BaMoO4 (I41/amd)

The starting structure is a calculated one from the Open Quantum Materials Database.

How was it computed?
Structure relaxed by r2SCAN in our DFT code. Also run on that structure: the hybrid HSE06 (VASP).

Computing times, on virtual CPUs of a shared AMD EPYC server
Method | k-points | One run
r2SCAN (our DFT code) | 5×5×5 | 34 s on 1 CPU
r2SCAN+rVV10 (our DFT code) | 5×5×5 | 41 s on 2 CPUs
LMBJ (VASP) | 5×5×5 | not given
HSE06 (VASP) | 3×3×3 | not given
HSEsol (VASP) | 3×3×3 | not given
HSE06+BSE (VASP) | 4×4×4 | not given
One run is the wall time to compute the 12-atom cell from scratch, at fixed geometry with those k-points, plus any analysis of its bands, orbitals and charges, which differs between methods. The time of a method with +BSE in its name includes its semilocal bands and screening, but not the run whose gap it borrows.

For the thermal conductivity, force constants were fitted to randomly displaced supercells, with k-meshes of their own, for the phonons' Boltzmann equation with three-phonon, four-phonon and isotope scattering. The crystal is perfect, ordered and at its 0 K volume, and conduction and scattering by electrons are left out. With r2SCAN or PBEsol, half of about 90 measured crystals came within a fifth and nine in ten within a factor of 2, not counting the softest and most anharmonic, for which no value is given. Heat that tunnels between modes is added, by Wigner's formula. Where vibrations are sensitive to thermal motion, as here, PBEsol has typically come out a sixth too low. A learned potential lacks long-range dipole forces, and is typically 10 to 25% from DFT.

Where are the atoms?
The crystal is tetragonal (I41/amd). Its primitive cell in fractional coordinates:
a, b, c = 6.7, 6.7, 6.7 Å; α, β, γ = 106.49°, 106.49°, 115.61°
O 0.1737 0.3477 0.826
O 0.5763 0.9023 0.674
O 0.0977 0.7717 0.674
O 0.6523 0.4783 0.826
O 0.5217 0.3477 0.174
O 0.2283 0.9023 0.326
O 0.0977 0.4237 0.326
O 0.6523 0.8263 0.174
Mo 0.5 0.5 0
Mo 0.25 0.75 0.5
Ba 0.75 0.25 0.5
Ba 0 0 0

What does the calculation predict?
Band gap (eV): r2SCAN gives 4.36, HSE06 gives 5.44
Formation energy (eV/atom): r2SCAN gives −2.727
Volume per atom (Å³): r2SCAN gives 19.12
Mean lattice thermal conductivity at 300 K (W/(m K)): r2SCAN gives 2.96

In r2SCAN the gap is nearly direct; the valence edge is mainly O p. Excitons were added by the Bethe-Salpeter equation (HSE06+BSE, in VASP), on PBEsol bands moved rigidly to the gap of HSE06. In tests, such excitons' binding energies lay up to 35% above those of published calculations. The ions are held still. In a polar crystal their screening weakens the real binding, at times severalfold if it is well under 1 eV. The equation's k-mesh and limited bands can put its refractive index 5% off, or 10% near the absorption edge. HSE06's gap is often 1 to 3 eV too narrow in a wide-gap crystal, and about 1 eV in a thin film, which puts the excitons too low by as much, and an index up to 15% too high. In HSE06+BSE, the lowest direct exciton's binding energy is 2.08 eV, the lowest bright exciton's energy is 3.68 eV and the mean refractive index at 589 nm is 1.85. The binding energy counts from the smallest direct gap, and that exciton is dark or weak.

What has been measured?
A sample of this composition has been made, with a cell that fits I41/a (Panchal et al., 2006).

What is known of its stability?
At 0 K, r2SCAN finds no imaginary vibration at the zone centre.